Monoclinic Na2H2ClF3 from first principles

Na2H2ClF3 was built from NaHF2 (Pnnm) by replacing 25% of the F by Cl in an ordered pattern.

r2SCAN: meta-GGA DFT (our DFT code), gave the structure
G0W0@r2SCAN: many-body GW (VASP), at the r2SCAN geometry
PBEsol: plane-wave DFT (our DFT code), relaxed for itself

Computing times, on virtual CPUs of a shared AMD EPYC server
Method | k-points | One run
r2SCAN (our DFT code) | 6×5×8 | 52 s on 1 CPU
PBEsol (our DFT code) | 6×5×8 | 33 s on 1 CPU
r2SCAN+D3(BJ)-ATM (our DFT code) | 6×5×8 | 30 s on 1 CPU
HLE17 (VASP) | 6×5×8 | not given
HSE06 (VASP) | 3×3×5 | not given
G0W0@r2SCAN (VASP) | 3×3×4 | not given
QSGW (VASP) | 2×2×3 | not given
G0W0+BSE (VASP) | 5×4×7 | not given
One run is the wall time to compute the 8-atom cell from scratch, at fixed geometry with those k-points, plus any analysis of its bands, orbitals and charges, which differs between methods. The time of a method with +BSE in its name includes its semilocal bands and screening, but not the run whose gap it borrows.

The G0W0@r2SCAN gap is rough, as its basis and k-mesh aren't fully converged.

The crystal is monoclinic (Pm). Its primitive cell in POSCAR format:
Na2H2ClF3
1.0
4.8241 0.1019 0
0.1394 6.455 0
0 0 3.6142
H Cl F Na
2 1 3 2
Direct
0.956 0.5434 0
0.5111 0.976 0.5
0.2206 0.3629 0
0.7926 0.6515 0
0.7069 0.0424 0.5
0.2925 0.8778 0.5
0.0055 0.9786 0
0.5149 0.5673 0.5

Property | r2SCAN | G0W0@r2SCAN | PBEsol
Band gap (eV) | 5.60 | 9.01 | 4.90
Formation energy (eV/atom) | −2.094 | n/a | −1.992
Volume per atom (Å³) | 14.06 | n/a | 14.47
Mean static permittivity | 4.9 | n/a | 5.1
Bulk modulus (GPa) | n/a | n/a | 14
Harmonic-mean electron mass (m_e) | 0.544 | n/a | 0.542

In r2SCAN the gap is nearly direct; the valence edge is mainly Cl p; the conduction edge is mainly Na s. QSGW tends to overestimate gaps. The self-consistent QSGW in the program VASP gives a band gap of 9.89 eV. Excitons were added by the Bethe-Salpeter equation (G0W0+BSE, in VASP), on PBEsol bands moved rigidly to the gap of G0W0@r2SCAN. In tests, such excitons' binding energies lay up to 35% above those of published calculations. The ions are held still. In a polar crystal their screening weakens the real binding, at times severalfold if it is well under 1 eV. The equation's k-mesh and limited bands can put its refractive index 5% off, or 10% near the absorption edge. Too narrow a borrowed gap puts the excitons too low by as much, and an index too high. In G0W0+BSE, the lowest direct exciton's binding energy is 1.51 eV, the lowest bright exciton's energy is 7.51 eV and the mean refractive index at 589 nm is 1.41. The binding energy counts from the smallest direct gap, and that exciton is bright. The cohesive energies that follow leave out zero-point motion and spin-orbit coupling. Auxiliary-field quantum Monte Carlo (AFQMC, in our DFT code with VASP) gives a cohesive energy of 3.45 ± 0.07 eV/atom at the r2SCAN geometry, while PBEsol gives 3.57, r2SCAN gives 3.40, Hartree-Fock gives 2.44 and the RPA on Hartree-Fock's orbitals gives 3.25.

At 0 K, r2SCAN finds no imaginary vibration at the zone centre. Its r2SCAN energy of mixing from NaHF2 and NaHCl2 in the Pnnm structure is +31 meV/atom.